Crystal record: BaSb3 (P21/c)

BaSb3 was built from BaP3 (P21/c) by replacing P by Sb.

r2SCAN: meta-GGA DFT (VASP), gave the structure
HSE06: hybrid DFT (VASP), at the r2SCAN geometry
PBEsol: plane-wave DFT (VASP), relaxed for itself
SevenNet-0: machine-learned potential, relaxed for itself

Computing times, on virtual CPUs of a shared Intel Xeon server
Method | k-points | One run
r2SCAN (VASP) | 4×3×3 | 4.6 min on 6 CPUs
PBEsol (VASP) | 4×3×3 | 6.2 min on 2 CPUs
revTPSS (VASP) | 4×3×3 | 4.7 min on 8 CPUs
rMS-RPBEl (VASP) | 4×3×3 | 11 min on 2 CPUs
revPBE0 (VASP) | 2×2×2 | 3.4 min on 16 CPUs
HSE06 (VASP) | 3×2×2 | 5.1 min on 16 CPUs
SevenNet-0 | n/a | under 1 s on 1 CPU
One run is the wall time to compute the 16-atom cell from scratch, at fixed geometry with those k-points, plus any analysis of its bands, orbitals and charges, which differs between methods. Semilocal runs correct the energies, forces and stresses of HSE06 (VASP) for a coarse k-mesh, and a single run's time leaves them out.

Spin-orbit coupling is left out of the properties listed below, though the crystal holds Sb. Optical values are for the mean permittivity over polarisations, from direct transitions, broadened by 0.1 eV or more, and lack excitons, local fields and phonons. They have a k-mesh of their own (6×4×4), which can leave them a few per cent off. For HSE06 they come from the transitions of r2SCAN, all moved by the difference between the direct gaps, which can jump by a few tenths of an eV where that gap changes its k-point or its bands. The onset of absorption is not the band gap. In tests on known crystals, it was typically 23% too low in PBEsol and 8% too low in r2SCAN, but 9% too high with the hybrid HSE06. The HSE06 k-mesh is coarse, which can put its gap about 0.05 eV off.

data_BaSb3
_symmetry_space_group_name_H-M 'P21/c'
_symmetry_Int_Tables_number 14
_cell_length_a 7.15
_cell_length_b 8.309
_cell_length_c 10.367
_cell_angle_alpha 90
_cell_angle_beta 103.91
_cell_angle_gamma 90
loop_
_atom_site_label
_atom_site_fract_x
_atom_site_fract_y
_atom_site_fract_z
Sb1 0.1448 0.75 0.0296
Sb2 0.6778 0.0032 0.2928
Sb3 0.5143 0.1639 0.0458
Ba1 0.1745 0.0778 0.2818

At 0 K, PBEsol finds no imaginary vibration at the zone centre.

Property | r2SCAN | HSE06 | PBEsol | SevenNet-0
Band gap (eV) | 0.68 | 0.89 | 0.22 | n/a
Formation energy (eV/atom) | −0.605 | n/a | −0.472 | −0.564
Volume per atom (Å³) | 37.36 | n/a | 34.73 | 35.34
Onset of strong absorption (10 per μm), in eV | 1.15 | 1.32 | 0.72 | n/a
Reflectance at 589 nm (%) | 47.0 | 45.4 | 49.8 | n/a
Refractive index at 589 nm | 3.82 | 4.13 | 3.60 | n/a

In r2SCAN the gap is indirect; the valence edge is mainly Sb p; the conduction edge is mainly Sb p. revPBE0 typically makes a semiconductor's gap 0.6 eV too wide. The hybrid revPBE0 in the program VASP disagrees on the band gap, giving 1.46 eV.